Relaxed structures: ZnGeSi2N4

Hydrostatic pressure was applied to ZnGeSi2N4. The atoms and the lattice relaxed at each pressure.

ZnGeSi2N4 (I-4), at 1.5 GPa, relaxed in PBEsol (Quantum ESPRESSO):
{"group": "I-4", "cell": {"a": 4.678, "c": 8.103}, "sites": [["Ge", "2c", 0, 0.5, 0.25], ["N", "8g", 0.1726, 0.7354, 0.6167], ["Si", "2b", 0, 0, 0.5], ["Si", "2d", 0, 0.5, 0.75], ["Zn", "2a", 0, 0, 0]]}

ZnGeSi2N4 (I-4), at 3 GPa, relaxed in PBEsol (Quantum ESPRESSO):
{"group": "I-4", "cell": {"a": 4.668, "c": 8.072}, "sites": [["Ge", "2c", 0, 0.5, 0.25], ["N", "8g", 0.1732, 0.7352, 0.6167], ["Si", "2b", 0, 0, 0.5], ["Si", "2d", 0, 0.5, 0.75], ["Zn", "2a", 0, 0, 0]]}

ZnGeSi2N4 (I-4), at 6 GPa, relaxed in PBEsol (Quantum ESPRESSO):
{"group": "I-4", "cell": {"a": 4.649, "c": 8.012}, "sites": [["Ge", "2c", 0, 0.5, 0.25], ["N", "8g", 0.1743, 0.735, 0.6165], ["Si", "2b", 0, 0, 0.5], ["Si", "2d", 0, 0.5, 0.75], ["Zn", "2a", 0, 0, 0]]}
